Relaxed structures: SiC2N4

In SiC2N4, one N atom in 16 was replaced by F or Cl. All runs used one cell of 28 atoms, in which the atoms and the lattice relaxed.

F substituting for N in SiC2N4 (Pn-3m), 1 in 16, relaxed in HSE06 (VASP):
28
Lattice="-6.6337 0.0481 -6.6337 6.6818 0 -6.6818 6.6818 -6.6818 0" pbc="T T T"
N 5.766 -5.654 -12.336
N 1.028 -0.916 -12.336
C 5.054 -4.969 -11.651
C 1.712 -1.628 -11.651
N 4.341 -4.285 -10.967
N 2.397 -2.341 -10.967
Si 3.364 -3.318 -9.999
N 8.638 -4.725 -9.461
N 2.397 -4.285 -9.023
N 4.336 -2.345 -9.027
C -2.055 -2.055 -8.737
C 1.712 -4.969 -8.31
C 8.396 -4.967 -8.306
C 5.03 -1.652 -8.334
N 1.028 -5.654 -7.598
N 5.724 -0.958 -7.639
N 8.158 -5.206 -7.152
F -0.392 -0.392 -7.074
Si 0.062 -6.619 -6.619
Si 7.2 -6.163 -6.163
N 6.212 -5.206 -5.206
N 1.476 -0.47 -5.206
C 5.057 -4.967 -4.967
C 1.714 -1.624 -4.967
N 3.902 -4.725 -4.725
N 1.956 -2.779 -4.725
Si 2.906 -3.776 -3.776
N 3.9 -2.781 -2.781

F substituting for N in SiC2N4 (Pn-3m), 1 in 16, relaxed in PBEsol (VASP):
28
Lattice="-6.6544 0.0713 -6.6544 6.7257 0 -6.7257 6.7257 -6.7257 0" pbc="T T T"
N 5.84 -5.661 -12.387
N 1.064 -0.886 -12.387
C 5.109 -4.979 -11.705
C 1.747 -1.617 -11.705
N 4.378 -4.297 -11.023
N 2.429 -2.348 -11.023
Si 3.4 -3.326 -10.052
N 2.429 -4.297 -9.074
N 4.375 -2.35 -9.076
C -2.037 -2.037 -8.763
C 8.457 -4.995 -8.355
C 5.074 -1.652 -8.377
C 1.747 -4.979 -8.343
N 5.773 -0.953 -7.679
N 1.064 -5.661 -7.612
N 8.209 -5.242 -7.195
F -0.398 -0.398 -7.124
Si 0.094 -6.632 -6.632
Si 7.245 -6.206 -6.206
N 6.256 -5.242 -5.242
N 1.483 -0.47 -5.242
C 5.097 -4.995 -4.995
C 1.731 -1.629 -4.995
N 3.937 -4.743 -4.743
N 1.983 -2.789 -4.743
Si 2.936 -3.79 -3.79
N 1.983 -4.743 -2.789
N 3.934 -2.792 -2.792

F substituting for N in SiC2N4 (Pn-3m), 1 in 16, relaxed in r2SCAN (VASP):
28
Lattice="-6.6262 0.0577 -6.6262 6.6839 0 -6.6839 6.6839 -6.6839 0" pbc="T T T"
N 5.782 -5.646 -12.33
N 1.038 -0.902 -12.33
C 5.061 -4.964 -11.648
C 1.72 -1.623 -11.648
N 4.34 -4.283 -10.967
N 2.401 -2.344 -10.967
Si 3.366 -3.318 -10.002
N 8.632 -4.736 -9.469
N 2.401 -4.283 -9.028
N 4.337 -2.346 -9.03
C -2.052 -2.052 -8.736
C 1.72 -4.964 -8.306
C 8.405 -4.963 -8.303
C 5.033 -1.651 -8.335
N 1.038 -5.646 -7.586
N 5.728 -0.956 -7.64
N 8.182 -5.185 -7.137
F -0.374 -0.374 -7.058
Si 0.073 -6.611 -6.611
Si 7.223 -6.145 -6.145
N 6.231 -5.185 -5.185
N 1.498 -0.453 -5.185
C 5.065 -4.963 -4.963
C 1.721 -1.619 -4.963
N 3.899 -4.736 -4.736
N 1.948 -2.785 -4.736
Si 2.9 -3.784 -3.784
N 3.894 -2.79 -2.79

Cl substituting for N in SiC2N4 (Pn-3m), 1 in 16, relaxed in HSE06 (VASP) (doubtful: two programs disagree under PBEsol):
28
Lattice="-6.735 -0.153 -6.735 6.582 0 -6.582 6.582 -6.582 0" pbc="T T T"
N 5.431 -5.786 -12.368
N 0.796 -1.151 -12.368
C 4.82 -5.053 -11.635
C 1.529 -1.762 -11.635
N 4.207 -4.322 -10.904
N 2.26 -2.375 -10.904
Si 3.227 -3.355 -9.937
N 8.362 -4.802 -9.427
N 2.26 -4.322 -8.957
N 4.202 -2.38 -8.962
C -2.345 -2.345 -8.927
C 1.528 -5.053 -8.344
C 4.896 -1.686 -8.268
C 8.212 -4.952 -8.238
N 0.796 -5.786 -7.733
N 5.59 -0.992 -7.574
Cl -0.652 -0.652 -7.234
N 8.064 -5.1 -7.052
Si 6.564 -0.018 -6.6
Si 7.093 -6.071 -6.071
N 6.112 -5.1 -5.1
N 1.482 -0.47 -5.1
C 4.926 -4.952 -4.952
C 1.63 -1.656 -4.952
N 3.737 -4.802 -4.802
N 1.78 -2.845 -4.802
Si 2.719 -3.863 -3.863
N 3.714 -2.868 -2.868

Cl substituting for N in SiC2N4 (Pn-3m), 1 in 16, relaxed in PBEsol (GPAW) (doubtful: two programs disagree under PBEsol):
28
Lattice="-6.7655 -0.1383 -6.7655 6.6272 0 -6.6272 6.6272 -6.6272 0" pbc="T T T"
N 5.486 -5.809 -12.436
N 0.818 -1.141 -12.436
C 4.866 -5.074 -11.702
C 1.553 -1.761 -11.702
N 4.246 -4.34 -10.967
N 2.287 -2.381 -10.967
Si 3.258 -3.369 -9.996
N 8.425 -4.83 -9.486
N 2.287 -4.34 -9.008
N 4.237 -2.39 -9.017
C -2.334 -2.334 -8.962
C 1.553 -5.074 -8.388
C 8.274 -4.981 -8.289
C 4.935 -1.692 -8.319
N 0.818 -5.809 -7.768
N 5.634 -0.993 -7.62
Cl -0.66 -0.66 -7.287
N 8.124 -5.131 -7.094
Si 6.613 -0.014 -6.642
Si 7.138 -6.116 -6.116
N 6.16 -5.131 -5.131
N 1.496 -0.467 -5.131
C 4.966 -4.981 -4.981
C 1.646 -1.661 -4.981
N 3.769 -4.83 -4.83
N 1.798 -2.858 -4.83
Si 2.748 -3.88 -3.88
N 3.75 -2.877 -2.877
